Relaxed structures: In2GaAlN4

In In2GaAlN4, every In atom was replaced by Sc or Y. Each began in the structure of In2GaAlN4, and the atoms and the lattice relaxed within its symmetry.

In2GaAlN4 (Pmm2), unstable to distortion according to a learned potential, relaxed in PBE (Quantum ESPRESSO):
{"group": "Pmm2", "cell": {"a": 3.493, "b": 4.829, "c": 6.185}, "sites": [["Al", "1c", 0.5, 0, 0.1717], ["Ga", "1b", 0, 0.5, 0.3286], ["In", "1a", 0, 0, 0.6557], ["In", "1d", 0.5, 0.5, 0.844], ["N", "1a", 0, 0, 0.3037], ["N", "1b", 0, 0.5, 0.6424], ["N", "1c", 0.5, 0, 0.8641], ["N", "1d", 0.5, 0.5, 0.1897]]}

Y2GaAlN4 (Pmm2), unstable to distortion according to a learned potential, relaxed in PBE (Quantum ESPRESSO):
{"group": "Pmm2", "cell": {"a": 3.541, "b": 4.803, "c": 6.536}, "sites": [["Al", "1c", 0.5, 0, 0.1629], ["Ga", "1b", 0, 0.5, 0.3371], ["N", "1a", 0, 0, 0.2917], ["N", "1b", 0, 0.5, 0.6441], ["N", "1c", 0.5, 0, 0.863], ["N", "1d", 0.5, 0.5, 0.2013], ["Y", "1a", 0, 0, 0.6402], ["Y", "1d", 0.5, 0.5, 0.8596]]}

Y2GaAlN4 (Pmm2), held on the lattice of In2GaAlN4, relaxed in PBE (Quantum ESPRESSO):
{"group": "Pmm2", "cell": {"a": 3.493, "b": 4.83, "c": 6.185}, "sites": [["Al", "1c", 0.5, 0, 0.1641], ["Ga", "1b", 0, 0.5, 0.336], ["N", "1a", 0, 0, 0.2856], ["N", "1b", 0, 0.5, 0.6458], ["N", "1c", 0.5, 0, 0.8607], ["N", "1d", 0.5, 0.5, 0.2078], ["Y", "1a", 0, 0, 0.6419], ["Y", "1d", 0.5, 0.5, 0.8582]]}
